Relaxed structures: Ru2Ni

Biaxial strain was applied to Ru2Ni in the (001) plane. Positive strain is tensile. Indices refer to the conventional cell of the ordered crystal (C2/m). On the hexagonal axes of the simpler crystal in which Ni and Ru aren't told apart, (001) is of the type {10-11}. The atoms and the rest of the lattice relaxed, so that the only stress is the imposed one.

Ru2Ni (C2/m), -0.5% biaxial strain in the (001) plane, relaxed in PBEsol (VASP):
{"group": "C2/m", "cell": {"a": 9.433, "b": 2.648, "c": 6.142, "beta": 104.02}, "sites": [["Ni", "4i", 0.1966, 0, 0.6347], ["Ru", "4i", 0.0234, 0.5, 0.3052], ["Ru", "4i", 0.1389, 0, 0.0281]]}

Ru2Ni (C2/m), -1% biaxial strain in the (001) plane, relaxed in PBEsol (VASP):
{"group": "C2/m", "cell": {"a": 9.385, "b": 2.635, "c": 6.17, "beta": 104.01}, "sites": [["Ni", "4i", 0.1967, 0, 0.6349], ["Ru", "4i", 0.0236, 0.5, 0.3055], ["Ru", "4i", 0.1389, 0, 0.0279]]}

Ru2Ni (C2/m), -1.5% biaxial strain in the (001) plane, relaxed in PBEsol (VASP):
{"group": "C2/m", "cell": {"a": 9.338, "b": 2.622, "c": 6.199, "beta": 104.0}, "sites": [["Ni", "4i", 0.1968, 0, 0.635], ["Ru", "4i", 0.0239, 0.5, 0.3057], ["Ru", "4i", 0.1388, 0, 0.0279]]}

Ru2Ni (C2/m), -1.5% biaxial strain in the (001) plane, other dimensions held, relaxed in PBEsol (VASP):
{"group": "C2/m", "cell": {"a": 9.338, "b": 2.622, "c": 6.109, "beta": 103.85}, "sites": [["Ni", "4i", 0.197, 0, 0.6346], ["Ru", "4i", 0.0235, 0.5, 0.3058], ["Ru", "4i", 0.1391, 0, 0.0281]]}
